Relaxed structures: CaMgO4

One point defect at a time was put into CaMgO4: Mg vacancy; Ca-on-Mg antisite. The perfect cell has 24 atoms. Its lattice was held, and the atoms relaxed.

A neutral Mg vacancy in CaMgO4 (P21/c), 24-atom cell, spin-polarized, relaxed in PBEsol (VASP):
23
Lattice="-5.1108 5.0134 -0.0515 5.1108 5.0134 0.0515 5.0588 0 -5.1165" pbc="T T T"
O 4.587 7.303 -4.752
O 4.435 2.221 -4.707
O 2.773 4.517 -4.654
O 7.899 4.682 -4.552
O 2.195 1.993 -3.154
O 0.543 4.748 -2.983
O 5.642 4.738 -2.933
O 2.226 7.022 -2.767
Mg 2.529 0 -2.558
Ca -0.026 2.507 -2.584
Mg 2.529 5.013 -2.558
Ca 5.085 2.507 -2.533
O 2.833 3.005 -2.349
O -0.583 5.289 -2.183
O 4.516 5.278 -2.134
O 2.864 8.034 -1.963
O -2.84 5.345 -0.564
O 2.286 5.51 -0.463
O 0.472 2.724 -0.364
O 0.624 7.806 -0.41
Ca 0 0 0
Mg -2.555 2.507 -0.026
Ca 0 5.013 0
